Tetragonal AuInSb2 from first principles

This crystal was built from AuInSn2 (Cmmm; itself made from In by substitution) by replacing Sn by Sb.

How was it computed?
r2SCAN: meta-GGA DFT (VASP), gave the structure
HSE06: hybrid DFT (VASP), at the r2SCAN geometry
PBEsol: plane-wave DFT (VASP), relaxed for itself
PET-OMat-S: machine-learned potential, relaxed for itself

Computing times, on virtual CPUs of a shared Intel Xeon server
Method | k-points | One run
r2SCAN (VASP) | 11×11×5 | not given
r2SCAN (GPAW) | 11×11×5 | 4.4 min on 2 CPUs
PBEsol (VASP) | 11×11×5 | not given
MS2 (VASP) | 11×11×5 | not given
HSE06 (VASP) | 12×12×6 | not given
PET-OMat-S | n/a | under 1 s on 1 CPU
One run is the wall time to compute the 4-atom cell from scratch, at fixed geometry with those k-points, plus any analysis of its bands, orbitals and charges, which differs between methods. HSE06 (VASP) takes its exact exchange from every second k-point along each axis.

A machine-learned potential finds that this structure, once disturbed, distorts and gains at least 175 meV per atom. The Fermi velocity is from interpolated bands, which at times puts it 10 to 20% too low. HSE06 tends to make a metal's bands too wide and its moments too large, so a GGA is often nearer to measurement. The density of states is a broadened average over interpolated bands, and can be 20% or more from the value at the Fermi level itself.

Where are the atoms?
data_AuInSb2
_symmetry_space_group_name_H-M 'P4/mmm'
_symmetry_Int_Tables_number 123
_cell_length_a 3.726
_cell_length_b 3.726
_cell_length_c 7.474
_cell_angle_alpha 90
_cell_angle_beta 90
_cell_angle_gamma 90
loop_
_atom_site_label
_atom_site_fract_x
_atom_site_fract_y
_atom_site_fract_z
In1 0.5 0.5 0
Sb1 0 0 0.3059
Au1 0.5 0.5 0.5

What does the calculation predict?
Formation energy (eV/atom): r2SCAN gives 0.182, PBEsol gives 0.102, PET-OMat-S gives 0.096
Volume per atom (Å³): r2SCAN gives 25.95, PBEsol gives 24.32, PET-OMat-S gives 25.78
Density of states at E_F (states/eV per atom): r2SCAN gives 0.43, HSE06 gives 0.39, PBEsol gives 0.50
Highest phonon at Γ (cm⁻¹): PBEsol gives 118, PET-OMat-S gives 111
Mean Fermi velocity (10⁵ m/s): r2SCAN gives 8.5, HSE06 gives 9.6, PBEsol gives 7.8

It has no band gap in r2SCAN. It has none in HSE06 either.

What is known of its stability?
At 0 K, PBEsol finds it unstable against strain, though local-orbital PBEsol in the program SIESTA finds no imaginary vibration at the zone centre. In r2SCAN it is unstable against its elements.